Relaxed structures: Y2Zr2O5Se2

In Y2Zr2O5Se2 at 4 GPa, every Zr atom was replaced by Si, Sn or Hf. Each began in the structure of Y2Zr2O5Se2, and the atoms and the lattice relaxed at 4 GPa within its symmetry.

Y2Zr2O5Se2 (I4/mmm), at 4 GPa, relaxed in PBEsol (VASP):
{"group": "I4/mmm", "cell": {"a": 3.897, "c": 24.003}, "sites": [["O", "2a", 0, 0, 0], ["O", "8g", 0, 0.5, 0.1063], ["Se", "4e", 0, 0, 0.2088], ["Y", "4e", 0, 0, 0.3318], ["Zr", "4e", 0, 0, 0.0811]]}

Y2Zr2O5Se2 (I4/mmm), at 4 GPa, relaxed in optB88-vdW (SIESTA):
{"group": "I4/mmm", "cell": {"a": 3.933, "c": 24.351}, "sites": [["O", "2a", 0, 0, 0], ["O", "8g", 0, 0.5, 0.1058], ["Se", "4e", 0, 0, 0.2082], ["Y", "4e", 0, 0, 0.3316], ["Zr", "4e", 0, 0, 0.0804]]}

Y2Si2O5Se2 (I4/mmm), at 4 GPa, relaxed in PBEsol (VASP):
{"group": "I4/mmm", "cell": {"a": 3.515, "c": 23.847}, "sites": [["O", "2a", 0, 0, 0], ["O", "8g", 0, 0.5, 0.0857], ["Se", "4e", 0, 0, 0.2018], ["Si", "4e", 0, 0, 0.0673], ["Y", "4e", 0, 0, 0.3485]]}

Y2Si2O5Se2 (I4/mmm), at 4 GPa, relaxed in optB88-vdW (SIESTA):
{"group": "I4/mmm", "cell": {"a": 3.553, "c": 24.431}, "sites": [["O", "2a", 0, 0, 0], ["O", "8g", 0, 0.5, 0.0853], ["Se", "4e", 0, 0, 0.1999], ["Si", "4e", 0, 0, 0.0663], ["Y", "4e", 0, 0, 0.3496]]}

Y2Sn2O5Se2 (I4/mmm), at 4 GPa, relaxed in PBEsol (VASP):
{"group": "I4/mmm", "cell": {"a": 3.866, "c": 24.085}, "sites": [["O", "2a", 0, 0, 0], ["O", "8g", 0, 0.5, 0.1063], ["Se", "4e", 0, 0, 0.2078], ["Sn", "4e", 0, 0, 0.0794], ["Y", "4e", 0, 0, 0.3328]]}

Y2Sn2O5Se2 (I4/mmm), at 4 GPa, relaxed in optB88-vdW (SIESTA):
{"group": "I4/mmm", "cell": {"a": 3.911, "c": 24.802}, "sites": [["O", "2a", 0, 0, 0], ["O", "8g", 0, 0.5, 0.1086], ["Se", "4e", 0, 0, 0.2081], ["Sn", "4e", 0, 0, 0.0788], ["Y", "4e", 0, 0, 0.3319]]}

Y2Hf2O5Se2 (I4/mmm), at 4 GPa, relaxed in optB88-vdW (SIESTA):
{"group": "I4/mmm", "cell": {"a": 3.918, "c": 24.21}, "sites": [["Hf", "4e", 0, 0, 0.08], ["O", "2a", 0, 0, 0], ["O", "8g", 0, 0.5, 0.1045], ["Se", "4e", 0, 0, 0.2078], ["Y", "4e", 0, 0, 0.3325]]}
